Crystal record: Mg2CdPbF8 (I4/mmm)

This crystal was derived from CdF2 (Fm-3m) by replacing 50% of the Cd by Mg in an ordered pattern, then replacing 50% of the Cd by Pb in an ordered pattern.

We optimised the atoms and lattice with plane-wave PBEsol in Quantum ESPRESSO, keeping the symmetry. We then ran the hybrid HSE06@PBE (GPAW) and r2SCAN (VASP) on the result. For comparison we relaxed it with the machine-learned potential PET-MAD-S 1.6.

Computing times, on virtual CPUs of a shared server
Method | k-points | One run
PBEsol (Quantum ESPRESSO) | 5×5×5 | 3.9 min on 1 CPU
r2SCAN (VASP) | 5×5×5 | not given
HSE06@PBE (GPAW) | 3×3×3 | not given
PET-MAD-S 1.6 | n/a | under 1 s on 1 CPU
One run is the wall time to compute the 12-atom cell from scratch, at fixed geometry with those k-points, plus any analysis of its bands, orbitals and charges, which differs between methods.

A machine-learned potential finds that this structure, once disturbed, distorts and gains at least 105 meV per atom. The HSE06@PBE k-mesh misses a band edge, which was reached by a step of 0.20 eV along the PBEsol bands. Spin-orbit coupling is left out of the properties listed below, though the crystal holds Pb. In r2SCAN, the conduction edge lies off the points of symmetry and was only roughly located, which at times puts the electron mass 10% or more off. In PBEsol, the valence edge lies off the points of symmetry and was only roughly located, which at times puts the hole mass 10% or more off.

Tetragonal, I4/mmm (No. 139), with a = 5.254 Å, c = 10.894 Å
F 16m (0.259, 0.259, 0.1386)
Mg 4d (0, 1/2, 1/4)
Pb 2a (0, 0, 0)
Cd 2b (0, 0, 1/2)

Mg has 8 F at 2.22 Å; Cd has 8 F at 2.34 Å; Pb has 8 F at 2.44 Å.

Property | Method and value
Band gap (eV) | PBEsol gives 3.75, HSE06@PBE gives 5.20, r2SCAN gives 4.32
Formation energy (eV/atom) | PBEsol gives −2.758, PET-MAD-S 1.6 gives −3.033
Volume per atom (Å³) | PBEsol gives 12.53, PET-MAD-S 1.6 gives 12.48
Harmonic-mean electron mass (m_e) | r2SCAN gives 1.890
Harmonic-mean hole mass (m_e) | PBEsol gives 2.56, r2SCAN gives 2.65

In PBEsol the gap is indirect; the valence edge is mainly F p and Pb s.

At 0 K, PBEsol finds it unstable against strain.